Relaxed structures from a DFT study of Br on Se's site in WSe2 (P63/mmc)

They can include metastable forms and reference structures, such as a clean host or a free molecule. Learned potentials proposed many of the starting structures, and made any amorphous part.

A periodic cell (BrSe35W18, charge +1), relaxed in DD-RSH-CAM:
54
Lattice="9.9001 0 0 4.95 8.5737 0 0 0 13.1509" pbc="T T T"
Se 1.654 0.951 1.633
Se 4.953 0.951 1.633
Se 8.253 0.951 1.633
Se 3.304 3.809 1.633
Se 6.603 3.809 1.632
Se 9.903 3.81 1.633
Se 4.953 6.667 1.633
Se 8.253 6.667 1.633
Se 11.553 6.667 1.633
W 3.298 1.899 3.287
W 6.597 1.899 3.287
W 9.898 1.899 3.285
W 4.948 4.756 3.287
W 8.247 4.756 3.287
W 11.549 4.756 3.287
W 6.597 7.614 3.287
W 9.898 7.614 3.288
W 13.198 7.613 3.287
Se 1.654 0.951 4.938
Se 4.954 0.951 4.94
Se 8.253 0.951 4.938
Se 3.304 3.809 4.941
Se 6.603 3.809 4.941
Se 9.903 3.809 4.938
Se 4.954 6.666 4.941
Se 8.253 6.666 4.941
Se 11.554 6.666 4.941
Se 3.308 1.902 8.205
Se 6.588 1.902 8.206
Br 9.898 1.9 8.163
Se 4.95 4.76 8.218
Se 8.242 4.769 8.197
Se 11.555 4.767 8.203
Se 6.604 7.606 8.198
Se 9.899 7.617 8.203
Se 13.194 7.607 8.204
W 1.675 0.938 9.861
W 8.232 0.94 9.862
W 4.953 0.954 9.859
W 3.293 3.805 9.867
W 6.619 3.806 9.865
W 9.902 3.837 9.861
W 4.956 6.684 9.865
W 8.253 6.668 9.86
W 11.554 6.667 9.859
Se 3.295 1.892 11.524
Se 6.601 1.892 11.522
Se 9.899 1.9 11.49
Se 4.952 4.761 11.514
Se 8.259 4.763 11.525
Se 11.54 4.76 11.524
Se 6.608 7.621 11.525
Se 9.898 7.616 11.519
Se 13.192 7.622 11.522

A periodic cell (BrSe35W18, net moment 1 μB), relaxed in DD-RSH-CAM:
54
Lattice="9.9001 0 0 4.95 8.5737 0 0 0 13.1509" pbc="T T T"
Se 1.653 0.95 1.629
Se 4.954 0.951 1.63
Se 8.254 0.951 1.63
Se 3.305 3.81 1.63
Se 6.603 3.81 1.63
Se 9.904 3.809 1.63
Se 4.954 6.666 1.63
Se 8.255 6.666 1.631
Se 11.553 6.667 1.63
W 3.298 1.898 3.284
W 6.598 1.899 3.284
W 9.899 1.898 3.283
W 4.948 4.756 3.286
W 8.248 4.755 3.286
W 11.55 4.756 3.285
W 6.599 7.614 3.285
W 9.898 7.614 3.285
W 13.198 7.613 3.284
Se 1.654 0.95 4.937
Se 8.253 0.95 4.936
Se 4.953 0.951 4.94
Se 3.304 3.807 4.941
Se 6.603 3.808 4.94
Se 9.905 3.809 4.938
Se 4.954 6.667 4.94
Se 8.254 6.666 4.94
Se 11.553 6.666 4.94
Br 9.872 1.926 8.097
Se 3.295 1.904 8.21
Se 6.578 1.904 8.19
Se 4.955 4.76 8.222
Se 8.237 4.771 8.196
Se 11.562 4.774 8.204
Se 6.61 7.609 8.21
Se 9.892 7.621 8.218
Se 13.191 7.616 8.215
W 1.729 0.91 9.906
W 4.951 0.966 9.865
W 8.183 0.958 9.87
W 3.298 3.817 9.864
W 6.621 3.796 9.863
W 9.903 3.848 9.85
W 4.959 6.675 9.867
W 8.249 6.661 9.871
W 11.554 6.672 9.862
Se 3.31 1.906 11.543
Se 6.59 1.895 11.543
Se 9.906 1.887 11.472
Se 4.958 4.758 11.511
Se 8.262 4.75 11.521
Se 11.543 4.761 11.517
Se 6.609 7.586 11.546
Se 9.897 7.618 11.518
Se 13.195 7.617 11.519

A periodic cell (BrSe35W18, charge -1, net moment 2 μB), relaxed in DD-RSH-CAM:
54
Lattice="9.9001 0 0 4.95 8.5737 0 0 0 13.1509" pbc="T T T"
Se 4.954 0.949 1.63
Se 1.654 0.95 1.627
Se 8.253 0.951 1.623
Se 3.3 3.81 1.627
Se 6.603 3.809 1.631
Se 9.904 3.809 1.631
Se 4.952 6.667 1.634
Se 8.252 6.668 1.63
Se 11.553 6.666 1.63
W 3.297 1.904 3.283
W 6.603 1.896 3.284
W 9.895 1.894 3.282
W 4.944 4.751 3.286
W 8.247 4.76 3.285
W 11.551 4.756 3.286
W 6.599 7.615 3.286
W 9.896 7.611 3.286
W 13.196 7.622 3.284
Se 1.656 0.953 4.937
Se 4.953 0.951 4.94
Se 8.253 0.952 4.942
Se 3.301 3.808 4.944
Se 6.605 3.807 4.94
Se 9.903 3.808 4.939
Se 4.951 6.666 4.94
Se 8.252 6.668 4.942
Se 11.555 6.668 4.943
Br 9.912 1.9 8.082
Se 3.309 1.897 8.215
Se 6.601 1.886 8.208
Se 4.96 4.77 8.234
Se 8.22 4.781 8.171
Se 11.55 4.758 8.222
Se 6.605 7.591 8.178
Se 9.894 7.61 8.223
Se 13.183 7.609 8.189
W 1.715 0.874 9.876
W 8.218 0.902 9.873
W 4.958 0.958 9.865
W 3.314 3.803 9.865
W 6.639 3.801 9.866
W 9.844 3.927 9.886
W 4.949 6.714 9.866
W 8.228 6.652 9.868
W 11.566 6.664 9.867
Se 3.306 1.902 11.526
Se 6.607 1.889 11.53
Se 9.914 1.921 11.451
Se 4.961 4.77 11.502
Se 11.559 4.755 11.524
Se 9.896 7.613 11.516
Se 13.185 7.618 11.546
Se 8.224 4.788 11.561
Se 6.609 7.603 11.55

A periodic cell (BrSe35W18, net moment 1 μB), relaxed in DD-RSH-CAM:
54
Lattice="9.9001 0 0 4.95 8.5737 0 0 0 13.1509" pbc="T T T"
Se 1.655 0.951 1.63
Se 4.954 0.95 1.632
Se 8.254 0.952 1.629
Se 3.305 3.81 1.631
Se 6.604 3.809 1.631
Se 9.905 3.81 1.632
Se 4.953 6.667 1.633
Se 8.254 6.667 1.632
Se 11.553 6.667 1.632
W 3.298 1.9 3.284
W 6.599 1.898 3.285
W 9.898 1.897 3.283
W 4.948 4.754 3.286
W 8.247 4.756 3.285
W 11.55 4.756 3.286
W 6.598 7.614 3.285
W 9.898 7.613 3.287
W 13.197 7.616 3.285
Se 1.655 0.95 4.936
Se 4.953 0.951 4.94
Se 8.254 0.951 4.937
Se 3.304 3.809 4.941
Se 6.604 3.808 4.94
Se 9.905 3.809 4.937
Se 4.954 6.667 4.94
Se 8.254 6.666 4.939
Se 11.555 6.667 4.94
Br 9.924 1.921 8.098
Se 3.306 1.901 8.204
Se 6.59 1.887 8.191
Se 4.955 4.763 8.239
Se 8.237 4.772 8.195
Se 11.559 4.767 8.202
Se 6.611 7.604 8.195
Se 9.899 7.616 8.214
Se 13.18 7.622 8.203
W 1.695 0.927 9.863
W 8.177 0.927 9.892
W 4.954 0.962 9.862
W 3.286 3.799 9.866
W 6.635 3.777 9.866
W 9.904 3.847 9.851
W 4.951 6.714 9.866
W 8.251 6.667 9.864
W 11.56 6.662 9.864
Se 3.29 1.892 11.529
Se 9.888 1.891 11.47
Se 4.958 4.764 11.495
Se 8.256 4.763 11.522
Se 11.537 4.751 11.524
Se 6.612 7.615 11.529
Se 9.897 7.613 11.517
Se 13.181 7.61 11.543
Se 6.58 1.888 11.553

A periodic cell (BrSe35W18, charge -1), relaxed in DD-RSH-CAM:
54
Lattice="9.9001 0 0 4.95 8.5737 0 0 0 13.1509" pbc="T T T"
Se 4.952 0.948 1.639
Se 1.653 0.952 1.633
Se 8.251 0.951 1.634
Se 3.3 3.807 1.637
Se 6.6 3.807 1.638
Se 9.903 3.809 1.637
Se 4.949 6.663 1.64
Se 8.248 6.665 1.639
Se 11.548 6.666 1.637
W 3.296 1.899 3.292
W 6.598 1.897 3.294
W 9.9 1.897 3.291
W 4.944 4.75 3.295
W 8.245 4.753 3.292
W 11.547 4.758 3.294
W 6.594 7.618 3.292
W 9.895 7.612 3.296
W 13.193 7.615 3.292
Se 8.251 0.949 4.947
Se 1.655 0.95 4.945
Se 9.904 3.809 4.947
Se 4.949 6.665 4.949
Se 8.246 6.664 4.948
Se 4.951 0.949 4.952
Se 3.298 3.807 4.954
Se 6.602 3.805 4.952
Se 11.552 6.667 4.952
Br 10.029 1.978 7.955
Se 6.605 1.842 8.2
Se 3.309 1.9 8.223
Se 8.214 4.757 8.214
Se 11.553 4.764 8.218
Se 6.585 7.598 8.212
Se 9.894 7.613 8.222
Se 13.148 7.648 8.205
Se 4.973 4.772 8.289
W 1.631 0.949 9.84
W 9.89 3.793 9.838
W 4.952 0.947 9.883
W 6.651 3.688 9.895
W 3.281 3.798 9.88
W 8.25 6.672 9.867
W 11.544 6.661 9.883
W 4.883 6.773 9.893
W 8.146 0.893 9.966
Se 3.251 1.882 11.52
Se 9.861 1.879 11.492
Se 11.51 4.723 11.521
Se 4.97 4.773 11.487
Se 8.255 4.752 11.512
Se 6.597 7.631 11.518
Se 9.878 7.602 11.536
Se 6.543 1.854 11.62
Se 13.128 7.589 11.611
